Relaxed structures: ZrPSe

In ZrPSe, every Zr atom was replaced by Ti, Sn or Hf. Each began in the structure of ZrPSe, and the atoms and the lattice relaxed within its symmetry.

ZrPSe (Immm), relaxed in PBEsol (our DFT code):
{"group": "Immm", "cell": {"a": 3.526, "b": 5.007, "c": 12.671}, "sites": [["P", "4g", 0, 0.2293, 0], ["Se", "4j", 0, 0.5, 0.2906], ["Zr", "4i", 0, 0, 0.3739]]}

ZrPSe (Immm), relaxed in LDA (GPAW):
{"group": "Immm", "cell": {"a": 3.503, "b": 4.977, "c": 12.547}, "sites": [["P", "4g", 0, 0.2296, 0], ["Se", "4j", 0, 0.5, 0.291], ["Zr", "4i", 0, 0, 0.3737]]}

ZrPSe (Immm), relaxed in optPBE-vdW (VASP):
{"group": "Immm", "cell": {"a": 3.606, "b": 5.086, "c": 12.903}, "sites": [["P", "4g", 0, 0.2286, 0], ["Se", "4j", 0, 0.5, 0.289], ["Zr", "4i", 0, 0, 0.3741]]}

ZrPSe (Immm), relaxed in r2SCAN+SOC (our DFT code):
{"group": "Immm", "cell": {"a": 3.603, "b": 5.039, "c": 12.816}, "sites": [["P", "4g", 0, 0.2279, 0], ["Se", "4j", 0, 0.5, 0.2883], ["Zr", "4i", 0, 0, 0.3734]]}

ZrPSe (Immm), relaxed in HISS (our DFT code):
{"group": "Immm", "cell": {"a": 3.602, "b": 5.002, "c": 12.686}, "sites": [["P", "4g", 0, 0.2258, 0], ["Se", "4j", 0, 0.5, 0.2877], ["Zr", "4i", 0, 0, 0.373]]}

ZrPSe (Immm), relaxed in HSE06 (our DFT code):
{"group": "Immm", "cell": {"a": 3.569, "b": 5.018, "c": 12.744}, "sites": [["P", "4g", 0, 0.2268, 0], ["Se", "4j", 0, 0.5, 0.2889], ["Zr", "4i", 0, 0, 0.3735]]}

ZrPSe (Immm), relaxed in optB88-vdW (SIESTA):
{"group": "Immm", "cell": {"a": 3.605, "b": 5.099, "c": 12.83}, "sites": [["P", "4g", 0, 0.2302, 0], ["Se", "4j", 0, 0.5, 0.2899], ["Zr", "4i", 0, 0, 0.3737]]}

TiPSe (Immm), relaxed in optPBE-vdW (VASP):
{"group": "Immm", "cell": {"a": 3.419, "b": 4.903, "c": 12.206}, "sites": [["P", "4g", 0, 0.2363, 0], ["Se", "4j", 0, 0.5, 0.2886], ["Ti", "4i", 0, 0, 0.377]]}

TiPSe (Immm), relaxed in r2SCAN+SOC (our DFT code):
{"group": "Immm", "cell": {"a": 3.401, "b": 4.852, "c": 12.11}, "sites": [["P", "4g", 0, 0.2366, 0], ["Se", "4j", 0, 0.5, 0.2883], ["Ti", "4i", 0, 0, 0.3765]]}

TiPSe (Immm), relaxed in HSE06 (our DFT code):
{"group": "Immm", "cell": {"a": 3.36, "b": 4.826, "c": 12.015}, "sites": [["P", "4g", 0, 0.2347, 0], ["Se", "4j", 0, 0.5, 0.2886], ["Ti", "4i", 0, 0, 0.3767]]}

SnPSe (Immm), unstable to distortion according to a learned potential, relaxed in PBEsol (our DFT code):
{"group": "Immm", "cell": {"a": 4.012, "b": 5.477, "c": 13.307}, "sites": [["P", "4g", 0, 0.1799, 0], ["Se", "4j", 0, 0.5, 0.2823], ["Sn", "4i", 0, 0, 0.3561]]}

SnPSe (Immm), unstable to distortion according to a learned potential, relaxed in optPBE-vdW (VASP):
{"group": "Immm", "cell": {"a": 4.168, "b": 5.811, "c": 14.632}, "sites": [["P", "4g", 0, 0.1662, 0], ["Se", "4j", 0, 0.5, 0.2841], ["Sn", "4i", 0, 0, 0.3412]]}

SnPSe (Immm), unstable to distortion according to a learned potential, relaxed in r2SCAN+SOC (our DFT code):
{"group": "Immm", "cell": {"a": 4.128, "b": 5.704, "c": 14.561}, "sites": [["P", "4g", 0, 0.1679, 0], ["Se", "4j", 0, 0.5, 0.2828], ["Sn", "4i", 0, 0, 0.34]]}

SnPSe (Immm), unstable to distortion according to a learned potential, relaxed in HSE06 (our DFT code):
{"group": "Immm", "cell": {"a": 4.095, "b": 5.737, "c": 14.972}, "sites": [["P", "4g", 0, 0.1657, 0], ["Se", "4j", 0, 0.5, 0.2835], ["Sn", "4i", 0, 0, 0.3362]]}

HfPSe (Immm), relaxed in LDA (GPAW):
{"group": "Immm", "cell": {"a": 3.481, "b": 4.951, "c": 12.442}, "sites": [["Hf", "4i", 0, 0, 0.3743], ["P", "4g", 0, 0.2304, 0], ["Se", "4j", 0, 0.5, 0.2905]]}

HfPSe (Immm), relaxed in optPBE-vdW (VASP):
{"group": "Immm", "cell": {"a": 3.582, "b": 5.058, "c": 12.749}, "sites": [["Hf", "4i", 0, 0, 0.3744], ["P", "4g", 0, 0.2298, 0], ["Se", "4j", 0, 0.5, 0.2889]]}

HfPSe (Immm), relaxed in r2SCAN+SOC (our DFT code):
{"group": "Immm", "cell": {"a": 3.572, "b": 5.008, "c": 12.651}, "sites": [["Hf", "4i", 0, 0, 0.3739], ["P", "4g", 0, 0.2293, 0], ["Se", "4j", 0, 0.5, 0.2883]]}

HfPSe (Immm), relaxed in HISS (our DFT code):
{"group": "Immm", "cell": {"a": 3.585, "b": 4.981, "c": 12.577}, "sites": [["Hf", "4i", 0, 0, 0.3733], ["P", "4g", 0, 0.2263, 0], ["Se", "4j", 0, 0.5, 0.2876]]}

HfPSe (Immm), relaxed in HSE06 (our DFT code):
{"group": "Immm", "cell": {"a": 3.561, "b": 4.997, "c": 12.637}, "sites": [["Hf", "4i", 0, 0, 0.3736], ["P", "4g", 0, 0.2275, 0], ["Se", "4j", 0, 0.5, 0.2885]]}

HfPSe (Immm), relaxed in optB88-vdW (SIESTA):
{"group": "Immm", "cell": {"a": 3.578, "b": 5.067, "c": 12.673}, "sites": [["Hf", "4i", 0, 0, 0.374], ["P", "4g", 0, 0.2315, 0], ["Se", "4j", 0, 0.5, 0.2897]]}

TiPSe (Immm), held on the lattice of ZrPSe, relaxed in r2SCAN (our DFT code):
{"group": "Immm", "cell": {"a": 3.602, "b": 5.039, "c": 12.817}, "sites": [["P", "4g", 0, 0.2446, 0], ["Se", "4j", 0, 0.5, 0.2831], ["Ti", "4i", 0, 0, 0.3756]]}

TiPSe (Immm), held on the lattice of ZrPSe, relaxed in PBEsol (our DFT code):
{"group": "Immm", "cell": {"a": 3.526, "b": 5.008, "c": 12.669}, "sites": [["P", "4g", 0, 0.2441, 0], ["Se", "4j", 0, 0.5, 0.2852], ["Ti", "4i", 0, 0, 0.3769]]}

TiPSe (Immm), held on the lattice of ZrPSe, relaxed in optPBE-vdW (VASP):
{"group": "Immm", "cell": {"a": 3.606, "b": 5.086, "c": 12.903}, "sites": [["P", "4g", 0, 0.2453, 0], ["Se", "4j", 0, 0.5, 0.284], ["Ti", "4i", 0, 0, 0.3766]]}

TiPSe (Immm), held on the lattice of ZrPSe, relaxed in r2SCAN+SOC (our DFT code):
{"group": "Immm", "cell": {"a": 3.603, "b": 5.039, "c": 12.816}, "sites": [["P", "4g", 0, 0.2444, 0], ["Se", "4j", 0, 0.5, 0.2831], ["Ti", "4i", 0, 0, 0.3757]]}

TiPSe (Immm), held on the lattice of ZrPSe, relaxed in HSE06 (our DFT code):
{"group": "Immm", "cell": {"a": 3.57, "b": 5.016, "c": 12.745}, "sites": [["P", "4g", 0, 0.2384, 0], ["Se", "4j", 0, 0.5, 0.2826], ["Ti", "4i", 0, 0, 0.3756]]}
